Relaxed structures: Ti5VGa6

One point defect at a time was put into Ti5VGa6: Ga-on-Ti antisite (site 2 of 3); Ga vacancy (next to 4 Ga, 6 Ti and 2 V). The perfect cell has 36 atoms. Its lattice was held, and the atoms relaxed.

A neutral Ga-on-Ti antisite (site 2 of 3) in Ti5VGa6 (Immm), 36-atom cell, relaxed in r2SCAN:
{"group": "Imm2", "cell": {"a": 7.906, "b": 11.741, "c": 11.734}, "sites": [["Ga", "2a", 0, 0, 0.3384], ["Ga", "4c", 0.2422, 0.5, 0.6628], ["Ga", "4c", 0.2447, 0.5, 0.0012], ["Ga", "4c", 0.2493, 0.5, 0.3346], ["Ga", "8e", 0.244, 0.3317, 0.8345], ["Ga", "8e", 0.2496, 0.3329, 0.5004], ["Ga", "8e", 0.2499, 0.1671, 0.6656], ["Ti", "2a", 0, 0, 0.0009], ["Ti", "2a", 0, 0, 0.6624], ["Ti", "2b", 0, 0.5, 0.1701], ["Ti", "2b", 0, 0.5, 0.8317], ["Ti", "4d", 0, 0.1582, 0.1748], ["Ti", "4d", 0, 0.1637, 0.8331], ["Ti", "4d", 0, 0.331, 0.6597], ["Ti", "4d", 0, 0.3317, 0.0016], ["Ti", "4d", 0, 0.3326, 0.3385], ["V", "2b", 0, 0.5, 0.4965], ["V", "4d", 0, 0.1598, 0.4927]]}

A neutral Ga-on-Ti antisite (site 2 of 3) in Ti5VGa6 (Immm), 36-atom cell, relaxed in PBEsol:
{"group": "Imm2", "cell": {"a": 7.835, "b": 11.673, "c": 11.662}, "sites": [["Ga", "2a", 0, 0, 0.3374], ["Ga", "4c", 0.2423, 0.5, 0.663], ["Ga", "4c", 0.2452, 0.5, 0.0012], ["Ga", "4c", 0.2492, 0.5, 0.3345], ["Ga", "8e", 0.2442, 0.3318, 0.8345], ["Ga", "8e", 0.249, 0.3329, 0.5004], ["Ga", "8e", 0.2497, 0.1671, 0.6656], ["Ti", "2a", 0, 0, 0.0007], ["Ti", "2a", 0, 0, 0.6627], ["Ti", "2b", 0, 0.5, 0.1701], ["Ti", "2b", 0, 0.5, 0.8319], ["Ti", "4d", 0, 0.1585, 0.1744], ["Ti", "4d", 0, 0.1636, 0.8333], ["Ti", "4d", 0, 0.3311, 0.6604], ["Ti", "4d", 0, 0.3317, 0.0017], ["Ti", "4d", 0, 0.3326, 0.3381], ["V", "2b", 0, 0.5, 0.4964], ["V", "4d", 0, 0.1595, 0.4927]]}

A neutral Ga vacancy (next to 4 Ga, 6 Ti and 2 V) in Ti5VGa6 (Immm), 36-atom cell, relaxed in r2SCAN:
{"group": "Imm2", "cell": {"a": 11.734, "b": 11.741, "c": 7.906}, "sites": [["Ga", "2b", 0, 0.5, 0.7493], ["Ga", "4c", 0.1648, 0, 0.7501], ["Ga", "4c", 0.1687, 0, 0.2496], ["Ga", "4d", 0, 0.1644, 0.2509], ["Ga", "4d", 0, 0.1676, 0.7503], ["Ga", "8e", 0.1641, 0.3339, 0.2506], ["Ga", "8e", 0.1649, 0.3335, 0.7494], ["Ti", "2a", 0, 0, 0.0012], ["Ti", "4c", 0.1574, 0.5, 0.4902], ["Ti", "4c", 0.1668, 0.5, 0.0055], ["Ti", "4d", 0, 0.3333, 0.0096], ["Ti", "8e", 0.1619, 0.1654, 0.4999], ["Ti", "8e", 0.1674, 0.1658, 0], ["V", "2a", 0, 0, 0.4993], ["V", "4d", 0, 0.3298, 0.4934]]}

A neutral Ga vacancy (next to 4 Ga, 6 Ti and 2 V) in Ti5VGa6 (Immm), 36-atom cell, relaxed in PBEsol:
{"group": "Imm2", "cell": {"a": 11.662, "b": 11.673, "c": 7.835}, "sites": [["Ga", "2b", 0, 0.5, 0.749], ["Ga", "4c", 0.165, 0, 0.75], ["Ga", "4c", 0.1692, 0, 0.2498], ["Ga", "4d", 0, 0.1641, 0.2514], ["Ga", "4d", 0, 0.1679, 0.7498], ["Ga", "8e", 0.1641, 0.3334, 0.2508], ["Ga", "8e", 0.1646, 0.334, 0.7492], ["Ti", "2a", 0, 0, 0.0007], ["Ti", "4c", 0.1568, 0.5, 0.4888], ["Ti", "4c", 0.1661, 0.5, 0.0065], ["Ti", "4d", 0, 0.3335, 0.0098], ["Ti", "8e", 0.1627, 0.1653, 0.5003], ["Ti", "8e", 0.1675, 0.1659, 0.9997], ["V", "2a", 0, 0, 0.4999], ["V", "4d", 0, 0.3299, 0.4934]]}
